Relaxed structures: LaIr2Al3

Films of LaIr2Al3 with (110) faces were cut to different thicknesses. Each has the bulk's composition, and bare surfaces. Indices refer to the conventional cell of the ordered crystal (Cmcm). The in-plane lattice was held at the bulk's, and all atoms relaxed.

LaIr2Al3 (Cmcm), relaxed in PBEsol:
{"group": "Cmcm", "cell": {"a": 9.822, "b": 7.94, "c": 5.58}, "sites": [["Al", "4c", 0, 0.4573, 0.75], ["Al", "8g", 0.1851, 0.2231, 0.75], ["Ir", "8e", 0.2101, 0.5, 0], ["La", "4c", 0, 0.1465, 0.25]]}

LaIr2Al3 (Cmcm), relaxed in r2SCAN+D3(BJ)-ATM:
{"group": "Cmcm", "cell": {"a": 9.946, "b": 7.89, "c": 5.591}, "sites": [["Al", "4c", 0, 0.4496, 0.75], ["Al", "8g", 0.1881, 0.222, 0.75], ["Ir", "8e", 0.2066, 0.5, 0], ["La", "4c", 0, 0.1486, 0.25]]}

The (110) surface of LaIr2Al3 (Cmcm), 6.2 Å film, relaxed in r2SCAN:
12
Lattice="5.603 0 0 0 6.3746 0 0 0 18.7047" pbc="T T F"
Al 4.202 3.158 6.404
La 1.401 5.239 7.286
Ir 0.084 2.308 8.147
Ir 2.718 2.308 8.147
Al 4.202 0.473 8.85
Al 4.202 4.176 8.824
Al 1.401 0.863 9.855
Al 1.401 3.535 9.881
Ir 2.885 5.402 10.558
Ir 5.519 5.402 10.558
La 4.202 2.471 11.419
Al 1.401 4.553 12.301

The (110) surface of LaIr2Al3 (Cmcm), 6.2 Å film, relaxed in PBEsol:
12
Lattice="5.5797 0 0 0 6.3147 0 0 0 18.7047" pbc="T T F"
Al 4.185 3.158 6.386
La 1.395 5.21 7.33
Ir 0.089 2.288 8.13
Ir 2.701 2.288 8.13
Al 4.185 0.458 8.827
Al 4.185 4.14 8.82
Al 1.395 0.866 9.878
Al 1.395 3.498 9.885
Ir 2.879 5.35 10.575
Ir 5.491 5.35 10.575
La 4.185 2.429 11.374
Al 1.395 4.48 12.318

The (110) surface of LaIr2Al3 (Cmcm), 12.3 Å film, relaxed in r2SCAN:
24
Lattice="5.603 0 0 0 6.3746 0 0 0 24.8792" pbc="T T F"
Al 4.202 3.051 6.398
La 1.401 5.961 7.202
Ir 0.055 2.096 8.099
Ir 2.746 2.096 8.099
Al 4.202 4.031 8.933
Al 4.202 0.338 8.954
Al 1.401 3.593 9.564
Al 1.401 0.967 10.074
Ir 2.807 5.359 10.597
Ir 5.597 5.359 10.597
La 4.202 2.158 11.515
Al 1.401 3.851 12.215
Al 4.202 5.196 12.664
La 1.401 0.514 13.365
Ir 0.006 3.688 14.282
Ir 2.796 3.688 14.282
Al 4.202 1.705 14.805
Al 4.202 5.454 15.315
Al 1.401 2.335 15.925
Al 1.401 5.016 15.946
Ir 2.857 0.576 16.78
Ir 5.548 0.576 16.78
La 4.202 3.086 17.677
Al 1.401 5.996 18.481

The (110) surface of LaIr2Al3 (Cmcm), 12.3 Å film, relaxed in PBEsol:
24
Lattice="5.5797 0 0 0 6.3147 0 0 0 24.8792" pbc="T T F"
Al 4.185 3.176 6.424
La 1.395 5.955 7.245
Ir 0.057 2.136 8.094
Ir 2.732 2.136 8.094
Al 4.185 0.385 8.967
Al 4.185 4.028 8.992
Al 1.395 3.652 9.53
Al 1.395 1.052 10.106
Ir 2.793 5.374 10.636
Ir 5.576 5.374 10.636
La 4.185 2.157 11.541
Al 1.395 3.778 12.18
Al 4.185 5.184 12.699
La 1.395 0.49 13.338
Ir 0.003 3.588 14.244
Ir 2.786 3.588 14.244
Al 4.185 1.595 14.773
Al 4.185 5.31 15.35
Al 1.395 2.262 15.912
Al 1.395 4.934 15.887
Ir 2.847 0.512 16.785
Ir 5.522 0.512 16.785
La 4.185 3.007 17.635
Al 1.395 5.786 18.455

The (110) surface of LaIr2Al3 (Cmcm), 18.5 Å film, relaxed in r2SCAN:
36
Lattice="5.603 0 0 0 6.3746 0 0 0 31.0538" pbc="T T F"
Al 4.202 2.985 6.381
La 1.401 5.871 7.188
Ir 0.054 2.013 8.074
Ir 2.747 2.013 8.074
Al 4.202 3.933 8.933
Al 4.202 0.267 8.951
Al 1.401 3.497 9.551
Al 1.401 0.882 10.06
Ir 2.805 5.276 10.565
Ir 5.599 5.276 10.565
La 4.202 2.061 11.555
Al 1.401 3.824 12.194
Al 4.202 5.104 12.617
La 1.401 0.52 13.407
Ir 0.005 3.579 14.243
Ir 2.796 3.579 14.243
Al 4.202 1.666 14.971
Al 4.202 5.451 15.188
Al 1.401 4.932 15.866
Al 1.401 2.343 16.083
Ir 2.807 0.429 16.811
Ir 5.598 0.429 16.811
La 4.202 3.489 17.646
Al 1.401 5.279 18.437
Al 4.202 0.184 18.86
La 1.401 1.947 19.499
Ir 0.004 5.107 20.489
Ir 2.798 5.107 20.489
Al 4.202 3.126 20.994
Al 4.202 0.512 21.503
Al 1.401 0.075 22.121
Al 1.401 3.741 22.103
Ir 2.856 1.995 22.98
Ir 5.549 1.995 22.98
La 4.202 4.512 23.866
Al 1.401 1.023 24.672

The (110) surface of LaIr2Al3 (Cmcm), 18.5 Å film, relaxed in PBEsol:
36
Lattice="5.5797 0 0 0 6.3147 0 0 0 31.0538" pbc="T T F"
Al 4.185 3.238 6.437
La 1.395 5.948 7.234
Ir 0.055 2.141 8.081
Ir 2.734 2.141 8.081
Al 4.185 0.392 8.963
Al 4.185 4.012 9.019
Al 1.395 3.647 9.525
Al 1.395 1.051 10.096
Ir 2.791 5.381 10.621
Ir 5.578 5.381 10.621
La 4.185 2.123 11.593
Al 1.395 3.832 12.174
Al 4.185 5.154 12.665
La 1.395 0.574 13.393
Ir 0.005 3.542 14.221
Ir 2.785 3.542 14.221
Al 4.185 1.628 14.958
Al 4.185 5.364 15.246
Al 1.395 4.922 15.808
Al 1.395 2.343 16.096
Ir 2.795 0.429 16.833
Ir 5.575 0.429 16.833
La 4.185 3.397 17.661
Al 1.395 5.132 18.389
Al 4.185 0.139 18.88
La 1.395 1.848 19.461
Ir 0.002 4.905 20.433
Ir 2.788 4.905 20.433
Al 4.185 2.919 20.958
Al 4.185 0.324 21.528
Al 1.395 6.274 22.035
Al 1.395 3.579 22.091
Ir 2.845 1.83 22.973
Ir 5.524 1.83 22.973
La 4.185 4.338 23.82
Al 1.395 0.732 24.617

The (110) surface of LaIr2Al3 (Cmcm), 18.5 Å film, relaxed in r2SCAN+D3(BJ)-ATM:
36
Lattice="5.591 0 0 0 6.3472 0 0 0 31.0538" pbc="T T F"
Al 4.193 3.075 6.42
La 1.398 5.831 7.205
Ir 0.055 2.037 8.084
Ir 2.74 2.037 8.084
Al 4.193 0.29 8.956
Al 4.193 3.938 8.968
Al 1.398 3.509 9.569
Al 1.398 0.908 10.066
Ir 2.8 5.284 10.589
Ir 5.587 5.284 10.589
La 4.193 2.06 11.572
Al 1.398 3.813 12.197
Al 4.193 5.1 12.634
La 1.398 0.528 13.405
Ir 0.005 3.562 14.242
Ir 2.79 3.562 14.242
Al 4.193 1.653 14.968
Al 4.193 5.422 15.198
Al 1.398 4.916 15.856
Al 1.398 2.338 16.085
Ir 2.801 0.429 16.812
Ir 5.586 0.429 16.812
La 4.193 3.463 17.649
Al 1.398 5.239 18.42
Al 4.193 0.179 18.856
La 1.398 1.931 19.482
Ir 0.004 5.054 20.465
Ir 2.791 5.054 20.465
Al 4.193 3.083 20.988
Al 4.193 0.482 21.485
Al 1.398 0.054 22.086
Al 1.398 3.701 22.097
Ir 2.851 1.954 22.97
Ir 5.536 1.954 22.97
La 4.193 4.507 23.849
Al 1.398 0.916 24.634
